Relaxed structures: V4GeS8

In V4GeS8, every V atom was replaced by Cr, Mn or Ni. Each began in the structure of V4GeS8, and the atoms and the lattice relaxed within its symmetry.

V4GeS8 (F-43m), spin-polarized, relaxed in PBE (Quantum ESPRESSO):
{"group": "F-43m", "cell": {"a": 9.706}, "sites": [["Ge", "4b", 0, 0, 0.5], ["S", "16e", 0.1291, 0.1291, 0.1291], ["S", "16e", 0.1369, 0.1369, 0.6369], ["V", "16e", 0.1036, 0.1036, 0.8964]]}

Cr4GeS8 (F-43m), held on the lattice of V4GeS8, spin-polarized, relaxed in PBE (Quantum ESPRESSO):
{"group": "F-43m", "cell": {"a": 9.707}, "sites": [["Cr", "16e", 0.1172, 0.1172, 0.3828], ["Ge", "4a", 0, 0, 0], ["S", "16e", 0.1213, 0.1213, 0.6213], ["S", "16e", 0.1364, 0.1364, 0.1364]]}
